Relaxed structures: GaAl3N4

In GaAl3N4, one Al atom in 12 (site 1 of 3) was replaced by Sc, Zn or In. All runs used one cell of 32 atoms, in which the atoms and the lattice relaxed.

GaAl3N4 (Pmc21), relaxed in PBE (VASP):
{"group": "Pmc2_1", "cell": {"a": 3.15, "b": 10.907, "c": 5.082}, "sites": [["Al", "2a", 0, 0.0815, 0.9994], ["Al", "2a", 0, 0.4154, 0.5008], ["Al", "2b", 0.5, 0.1652, 0.4992], ["Ga", "2b", 0.5, 0.3326, 0.0013], ["N", "2a", 0, 0.0839, 0.3775], ["N", "2a", 0, 0.421, 0.8746], ["N", "2b", 0.5, 0.1614, 0.8767], ["N", "2b", 0.5, 0.3319, 0.3906]]}

GaAl3N4 (Pmc21), relaxed in r2SCAN (VASP):
{"group": "Pmc2_1", "cell": {"a": 3.125, "b": 10.823, "c": 5.039}, "sites": [["Al", "2a", 0, 0.0816, 0.9991], ["Al", "2a", 0, 0.4155, 0.5008], ["Al", "2b", 0.5, 0.1652, 0.499], ["Ga", "2b", 0.5, 0.3324, 0.0015], ["N", "2a", 0, 0.0839, 0.3774], ["N", "2a", 0, 0.4209, 0.8749], ["N", "2b", 0.5, 0.1614, 0.8766], ["N", "2b", 0.5, 0.332, 0.3906]]}

Sc substituting for Al (site 1 of 3) in GaAl3N4 (Pmc21), 1 in 12, relaxed in PBE (VASP):
32
Lattice="-3.1767 0.0037 -5.0981 3.1767 0.0037 -5.0981 0 -11.01 0.0079" pbc="T T T"
N -0.096 -0.826 -9.556
N -0.014 -6.397 -9.548
Al -0.018 -0.86 -7.653
Al -1.588 -9.17 -7.635
Al -0.005 -6.44 -7.644
Ga 1.588 -3.699 -7.615
N -1.588 -7.347 -7.073
N 1.588 -7.345 -7.091
N -1.588 -1.782 -7.118
N 1.588 -1.767 -7.065
N 0 -10.06 -7.014
N -0.013 -4.645 -6.996
Al 0.019 -10.064 -5.086
Al 3.158 -10.064 -5.086
Ga -1.588 -7.343 -5.09
Ga 1.588 -7.346 -5.105
Al 0.005 -4.623 -5.092
Al 3.171 -4.623 -5.092
Al 1.588 -1.793 -5.102
Sc -1.588 -1.842 -5.043
N 1.588 -3.655 -4.569
N -1.588 -9.223 -4.465
N 1.588 -9.188 -4.46
N -1.588 -3.826 -4.478
N 0.096 -0.83 -4.458
N 0.014 -6.401 -4.45
Ga 1.588 -3.677 -2.576
Al 0.018 -0.863 -2.554
Al -1.588 -9.179 -2.543
Al 0.005 -6.444 -2.546
N 0 -10.064 -1.916
N 0.013 -4.649 -1.898

Zn substituting for Al (site 1 of 3) in GaAl3N4 (Pmc21), 1 in 12, spin-polarized, relaxed in PBE (VASP):
32
Lattice="-3.1546 -0.0078 -5.0946 3.1546 -0.0078 -5.0946 0 -10.9767 -0.0168" pbc="T T T"
N -0.007 -6.383 -9.56
N -0.076 -0.871 -9.54
Al -0.001 -6.432 -7.658
Al -1.577 -9.169 -7.647
Al 1.577 -9.166 -7.648
Al 0.011 -0.887 -7.633
N -1.577 -7.344 -7.089
N 1.577 -7.342 -7.098
N -1.577 -1.799 -7.139
N 0.002 -10.057 -7.023
N -0.003 -4.641 -7.013
N 1.577 -1.787 -7.015
Al 0.008 -10.066 -5.1
Al 3.147 -10.066 -5.1
Ga -1.577 -7.331 -5.108
Ga 1.577 -7.332 -5.116
Al 0 -4.59 -5.108
Zn -1.577 -1.845 -5.081
Al 1.577 -1.832 -5.091
N 1.577 -3.666 -4.56
N -1.577 -9.203 -4.474
N 1.577 -9.181 -4.472
N 0.007 -6.375 -4.466
N -1.577 -3.762 -4.517
N 0.076 -0.863 -4.445
Al 0.001 -6.424 -2.563
Ga -1.577 -3.656 -2.561
Ga 1.577 -3.67 -2.575
Al -0.011 -0.879 -2.538
N -0.002 -10.049 -1.928
N 0.003 -4.633 -1.919
Al 0 -4.582 -0.014

In substituting for Al (site 1 of 3) in GaAl3N4 (Pmc21), 1 in 12, relaxed in PBE (VASP):
32
Lattice="-3.1771 0.0044 -5.1319 3.1771 0.0044 -5.1319 0 -11.0043 0.0095" pbc="T T T"
N -0.013 -6.393 -9.601
N -0.123 -0.8 -9.604
Al -1.589 -9.165 -7.684
Al 1.589 -9.169 -7.688
Al -0.005 -6.436 -7.691
Al -0.006 -0.858 -7.712
Ga 1.589 -3.691 -7.647
N -1.589 -1.79 -7.255
N 0 -10.055 -7.052
N -1.589 -7.343 -7.111
N 1.589 -7.339 -7.129
N 1.589 -1.764 -7.085
N -0.018 -4.643 -7.034
Al 0.018 -10.048 -5.121
Al 3.159 -10.048 -5.121
Ga -1.589 -7.337 -5.121
Ga 1.589 -7.339 -5.135
Al 0.006 -4.624 -5.127
Al 3.171 -4.624 -5.127
In -1.589 -1.844 -5.132
Al 1.589 -1.791 -5.128
N 1.589 -3.66 -4.608
N -1.589 -9.215 -4.486
N 1.589 -9.178 -4.482
N 0.013 -6.397 -4.469
N -1.589 -3.857 -4.475
N 0.123 -0.804 -4.472
Al 0.005 -6.441 -2.559
Ga 1.589 -3.691 -2.618
Al 0.006 -0.862 -2.58
N 0 -10.06 -1.92
N 0.018 -4.647 -1.902

In substituting for Al (site 1 of 3) in GaAl3N4 (Pmc21), 1 in 12, relaxed in r2SCAN (VASP):
32
Lattice="-3.152 0.0049 -5.0879 3.152 0.0049 -5.0879 0 -10.9189 0.0105" pbc="T T T"
N -0.013 -6.343 -9.519
N -0.121 -0.792 -9.522
Al -1.576 -9.092 -7.617
Al 1.576 -9.096 -7.62
Al -0.005 -6.385 -7.625
Ga 1.576 -3.663 -7.578
Al -0.007 -0.851 -7.646
N -1.576 -1.778 -7.192
N 1.576 -7.281 -7.066
N 0 -9.976 -6.991
N -1.576 -7.284 -7.049
N -0.019 -4.605 -6.974
N 1.576 -1.751 -7.027
Al 0.018 -9.968 -5.076
Al 3.134 -9.968 -5.076
Ga -1.576 -7.281 -5.076
Ga 1.576 -7.282 -5.09
Al 0.005 -4.589 -5.083
Al 3.147 -4.589 -5.083
In -1.576 -1.832 -5.086
Al 1.576 -1.775 -5.083
N 1.576 -3.631 -4.569
N -1.576 -9.141 -4.446
N 1.576 -9.105 -4.442
N 0.013 -6.348 -4.431
N -1.576 -3.828 -4.435
N 0.121 -0.797 -4.434
Ga 1.576 -3.664 -2.599
Al 0.007 -0.856 -2.558
Al 0.005 -6.39 -2.537
N 0 -9.981 -1.903
N 0.019 -4.61 -1.886
